Tetragonal Ba2AgCuTe2F2 from first principles

The starting structure is a calculated one from the Open Quantum Materials Database.

r2SCAN: meta-GGA DFT (our DFT code), gave the structure
HSE06: hybrid DFT (our DFT code), at the r2SCAN geometry
PBEsol: plane-wave DFT (our DFT code), relaxed for itself
SevenNet-l3i5: machine-learned potential, relaxed for itself

Computing times, on virtual CPUs of a shared AMD EPYC server
Method | k-points | One run
r2SCAN (our DFT code) | 5×5×3 | 41 s on 1 CPU
PBEsol (our DFT code) | 5×5×3 | 25 s on 1 CPU
r2SCAN+D3(BJ)-ATM (our DFT code) | 5×5×3 | 22 s on 1 CPU
mTASK (VASP) | 5×5×3 | not given
M06-2X (VASP) | 3×3×2 | not given
HSE06 (our DFT code) | 3×3×2 | 47 s on 1 CPU
SevenNet-l3i5 | n/a | under 1 s on 1 CPU
One run is the wall time to compute the 8-atom cell from scratch, at fixed geometry with those k-points, plus any analysis of its bands, orbitals and charges, which differs between methods.

Spin-orbit coupling is left out of the properties listed below, though the crystal holds Te.

Property | r2SCAN | HSE06 | PBEsol | SevenNet-l3i5
Band gap (eV) | 1.77 | 2.40 | 1.30 | n/a
Formation energy (eV/atom) | −2.146 | n/a | −1.943 | −1.958
Volume per atom (Å³) | 24.11 | n/a | 23.00 | 24.71
Harmonic-mean electron mass (m_e) | 0.343 | n/a | 0.334 | n/a
Harmonic-mean hole mass (m_e) | 0.59 | n/a | 0.47 | n/a
Long-wavelength refractive index | 2.43 | n/a | 2.61 | n/a
Highest TO phonon at Γ (cm⁻¹) | 245 | n/a | 241 | 228

In r2SCAN the gap is direct; the valence edge is mainly Te p and Cu d; the conduction edge is mainly Cu s and Ba d. M06-2X typically makes a semiconductor's gap 2.3 eV too wide. The hybrid M06-2X in the program VASP disagrees on the band gap, giving 5.11 eV.

At 0 K, r2SCAN finds a vibration that is very soft or unstable.

{"space_group": "P-4m2 (No. 115)", "abc_angstrom": [4.499, 4.499, 9.529], "angles": [90, 90, 90], "sites": [["F", "1c", 0.5, 0.5, 0.5], ["F", "1d", 0, 0, 0.5], ["Cu", "1b", 0.5, 0.5, 0], ["Ag", "1a", 0, 0, 0], ["Te", "2g", 0.5, 0, 0.1741], ["Ba", "2g", 0, 0.5, 0.3493]]}

Ba has 4 F at 2.67 Å.